Relaxed structures: LaSn3

Films of LaSn3 with (111) faces were cut to different thicknesses. Each has the bulk's composition, and bare surfaces. The in-plane lattice was held at the bulk's, and all atoms relaxed.

The (111) surface of LaSn3 (Pm-3m), 5.6 Å film, relaxed in PBE (VASP):
8
Lattice="6.8088 0 0 -3.4044 5.8966 0 0 0 15.7797" pbc="T T F"
Sn 0 1.857 6.529
Sn -1.796 4.968 6.529
Sn 1.796 4.968 6.529
La 3.404 1.966 6.55
La 0 3.931 9.229
Sn 1.608 0.929 9.25
Sn 5.2 0.929 9.25
Sn 3.404 4.039 9.25

The (111) surface of LaSn3 (Pm-3m), 8.3 Å film, relaxed in PBE (VASP):
12
Lattice="6.8088 0 0 -3.4044 5.8966 0 0 0 18.5594" pbc="T T F"
Sn 0 1.783 6.462
Sn -1.86 5.005 6.462
Sn 1.86 5.005 6.462
La 3.404 1.966 6.684
Sn 1.702 0.983 9.28
Sn 5.107 0.983 9.28
La 0 3.931 9.28
Sn 3.404 3.931 9.28
La 0 0 11.875
Sn 3.404 0.182 12.097
Sn 1.86 2.857 12.097
Sn 4.949 2.857 12.097

The (111) surface of LaSn3 (Pm-3m), 11.1 Å film, relaxed in PBE (VASP):
16
Lattice="6.8088 0 0 -3.4044 5.8966 0 0 0 21.339" pbc="T T F"
Sn 0 1.881 6.501
Sn -1.775 4.956 6.501
Sn 1.775 4.956 6.501
La 3.404 1.966 6.659
Sn 1.636 0.945 9.201
Sn 5.172 0.945 9.201
Sn 3.404 4.007 9.201
La 0 3.931 9.377
La 0 0 11.962
Sn -1.636 2.986 12.138
Sn 1.636 2.986 12.138
Sn 0 5.821 12.138
La 3.404 1.966 14.68
Sn 0 2.05 14.838
Sn -1.629 4.872 14.838
Sn 1.629 4.872 14.838
